Computed properties of MgHg2Zn2Te5 (R3m)

The starting structure is that of ZnTe (F-43m), with 2/5 of the Zn replaced by Hg and 1/5 of the Zn replaced by Mg in one ordered arrangement.

How was it computed?
Our DFT code relaxed the cell in HSE06, with our DFT code's soft PAW datasets, plane waves to 420 eV, Gaussian smearing of 0.02 eV. That geometry also served for r2SCAN+SOC (our DFT code). A copy was also relaxed with r2SCAN (our DFT code).

Computing times, on virtual CPUs of a shared AMD EPYC server
Method | k-points | One run
HSE06 (our DFT code) | 7×7×7 | 94 s on 16 CPUs
HSE06 (VASP) | 4×4×4 | not given
r2SCAN (our DFT code) | 7×7×7 | 3.2 min on 1 CPU
MS0 (VASP) | 7×7×7 | not given
r2SCAN+SOC (our DFT code) | 7×7×7 | 2.2 min on 4 CPUs
HISS (our DFT code) | 4×4×4 | 94 s on 4 CPUs
One run is the wall time to compute the 10-atom cell from scratch, at fixed geometry with those k-points, plus any analysis of its bands, orbitals and charges, which differs between methods. Semilocal runs correct the energies, forces and stresses of HSE06 (VASP) and HISS (our DFT code) for a coarse k-mesh, and a single run's time leaves them out.

What does the calculation predict?
Property | Method and value
Band gap (eV) | HSE06 gives 1.03, r2SCAN gives 0.65, r2SCAN+SOC gives 0.39
Formation energy (eV/atom) | HSE06 gives −0.549, r2SCAN gives −0.494
Volume per atom (Å³) | HSE06 gives 32.44, r2SCAN gives 32.29
Harmonic-mean electron mass (m_e) | r2SCAN gives 0.066, r2SCAN+SOC gives 0.053

In HSE06 the gap is direct; the valence edge is mainly Te p; the conduction edge is mainly Te s and Hg s. The hybrid HISS in our DFT code disagrees on the band gap, giving 1.35 eV.

What is known of its stability?
At 0 K, PBEsol in our DFT code finds no imaginary vibration at the zone centre, though the machine-learned potential PET-OMAD-S finds a vibration that is very soft or unstable.

Where are the atoms?
The crystal is trigonal (R3m). Its primitive cell in POSCAR format:
MgHg2Zn2Te5
1.0
-4.5061 0 0
2.253 -3.9024 0
2.253 1.3008 18.4501
Mg Zn Te Hg
1 2 5 2
Direct
0.5971 0.2986 0.8957
0.7991 0.8995 0.6986
0.2005 0.1002 0.3007
0.8955 0.9478 0.8433
0.1033 0.5516 0.6549
0.2966 0.1483 0.4449
0.5051 0.7526 0.2577
0.6981 0.349 0.0471
0.0014 0.5007 0.5021
0.4033 0.7017 0.105